Relaxed structures: WCrS2Se2

One point defect at a time was put into WCrS2Se2: S vacancy (next to 3 W); W-on-Cr antisite; Cr-on-W antisite. The perfect cell has 24 atoms. Its lattice was held, and the atoms relaxed.

WCrS2Se2 (P3m1), relaxed in PBE+D3(BJ) (VASP):
{"group": "P3m1", "cell": {"a": 3.161, "c": 12.313}, "sites": [["Cr", "1a", 0, 0, 0.2395], ["S", "1a", 0, 0, 0.8872], ["S", "1c", "2/3", "1/3", 0.1252], ["Se", "1a", 0, 0, 0.6188], ["Se", "1c", "2/3", "1/3", 0.3689], ["W", "1c", "2/3", "1/3", 0.7604]]}

A neutral S vacancy (next to 3 W) in WCrS2Se2 (P3m1), 24-atom cell, relaxed in PBE+D3(BJ) (VASP):
{"group": "P3m1", "cell": {"a": 6.321, "c": 12.313}, "sites": [["Cr", "1a", 0, 0, 0.761], ["Cr", "3d", 0.5, 0, 0.7616], ["S", "1b", "1/3", "2/3", 0.876], ["S", "3d", 0.0005, 0.5003, 0.1126], ["S", "3d", 0.3324, 0.1662, 0.8757], ["Se", "1a", 0, 0, 0.3833], ["Se", "1b", "1/3", "2/3", 0.6322], ["Se", "3d", 0.3339, 0.1669, 0.632], ["Se", "3d", 0.5023, 0.0046, 0.3781], ["W", "1b", "1/3", "2/3", 0.2377], ["W", "3d", 0.3223, 0.1612, 0.239]]}

A neutral W-on-Cr antisite in WCrS2Se2 (P3m1), 24-atom cell, relaxed in PBE+D3(BJ) (VASP):
{"group": "P3m1", "cell": {"a": 6.321, "c": 12.313}, "sites": [["Cr", "3d", 0.3324, 0.1662, 0.7596], ["S", "1b", "1/3", "2/3", 0.1129], ["S", "1c", "2/3", "1/3", 0.8731], ["S", "3d", 0.1606, 0.3211, 0.879], ["S", "3d", 0.3337, 0.1668, 0.113], ["Se", "1b", "1/3", "2/3", 0.3814], ["Se", "1c", "2/3", "1/3", 0.6308], ["Se", "3d", 0.1623, 0.3246, 0.6271], ["Se", "3d", 0.3335, 0.1667, 0.3812], ["W", "1b", "1/3", "2/3", 0.7627], ["W", "1c", "2/3", "1/3", 0.2399], ["W", "3d", 0.1666, 0.3333, 0.2398]]}

A neutral Cr-on-W antisite in WCrS2Se2 (P3m1), 24-atom cell, relaxed in PBE+D3(BJ) (VASP):
{"group": "P3m1", "cell": {"a": 6.321, "c": 12.313}, "sites": [["Cr", "1a", 0, 0, 0.2411], ["Cr", "1c", "2/3", "1/3", 0.7607], ["Cr", "3d", 0.1667, 0.3334, 0.7605], ["S", "1a", 0, 0, 0.8747], ["S", "1c", "2/3", "1/3", 0.1119], ["S", "3d", 0.0003, 0.5002, 0.875], ["S", "3d", 0.1607, 0.3213, 0.1171], ["Se", "1a", 0, 0, 0.6312], ["Se", "1c", "2/3", "1/3", 0.3805], ["Se", "3d", 0.0001, 0.5001, 0.6311], ["Se", "3d", 0.1621, 0.3242, 0.3773], ["W", "3d", 0.5001, 0.0003, 0.2389]]}
